Relaxed structures: HfZr2V2N5

In HfZr2V2N5, every V atom was replaced by Al, Ti or Ta. Each began in the structure of HfZr2V2N5, and the atoms and the lattice relaxed within its symmetry.

HfZr2V2N5 (R-3m), relaxed in vdW-DF-cx (SIESTA):
{"group": "R-3m", "cell": {"a": 3.129, "c": 37.297}, "sites": [["Hf", "3b", 0, 0, 0.5], ["N", "3a", 0, 0, 0], ["N", "6c", 0, 0, 0.2005], ["N", "6c", 0, 0, 0.4054], ["V", "6c", 0, 0, 0.1007], ["Zr", "6c", 0, 0, 0.2965]]}

HfZr2Al2N5 (R-3m), relaxed in vdW-DF-cx (SIESTA):
{"group": "R-3m", "cell": {"a": 3.084, "c": 38.593}, "sites": [["Al", "6c", 0, 0, 0.1005], ["Hf", "3b", 0, 0, 0.5], ["N", "3a", 0, 0, 0], ["N", "6c", 0, 0, 0.2023], ["N", "6c", 0, 0, 0.4063], ["Zr", "6c", 0, 0, 0.2994]]}

HfZr2Ti2N5 (R-3m), relaxed in vdW-DF-cx (SIESTA):
{"group": "R-3m", "cell": {"a": 3.142, "c": 38.202}, "sites": [["Hf", "3b", 0, 0, 0.5], ["N", "3a", 0, 0, 0], ["N", "6c", 0, 0, 0.2004], ["N", "6c", 0, 0, 0.4041], ["Ti", "6c", 0, 0, 0.1007], ["Zr", "6c", 0, 0, 0.2978]]}

HfZr2Ta2N5 (R-3m), relaxed in vdW-DF-cx (SIESTA):
{"group": "R-3m", "cell": {"a": 3.172, "c": 38.815}, "sites": [["Hf", "3b", 0, 0, 0.5], ["N", "3a", 0, 0, 0], ["N", "6c", 0, 0, 0.2], ["N", "6c", 0, 0, 0.4029], ["Ta", "6c", 0, 0, 0.1007], ["Zr", "6c", 0, 0, 0.299]]}

HfZr2Al2N5 (R-3m), held on the lattice of HfZr2V2N5, relaxed in PBEsol (VASP):
{"group": "R-3m", "cell": {"a": 3.115, "c": 37.115}, "sites": [["Al", "6c", 0, 0, 0.1006], ["Hf", "3b", 0, 0, 0.5], ["N", "3a", 0, 0, 0], ["N", "6c", 0, 0, 0.202], ["N", "6c", 0, 0, 0.4066], ["Zr", "6c", 0, 0, 0.2994]]}

HfZr2Al2N5 (R-3m), held on the lattice of HfZr2V2N5, relaxed in vdW-DF-cx (SIESTA):
{"group": "R-3m", "cell": {"a": 3.129, "c": 37.297}, "sites": [["Al", "6c", 0, 0, 0.1004], ["Hf", "3b", 0, 0, 0.5], ["N", "3a", 0, 0, 0], ["N", "6c", 0, 0, 0.2021], ["N", "6c", 0, 0, 0.4063], ["Zr", "6c", 0, 0, 0.2995]]}
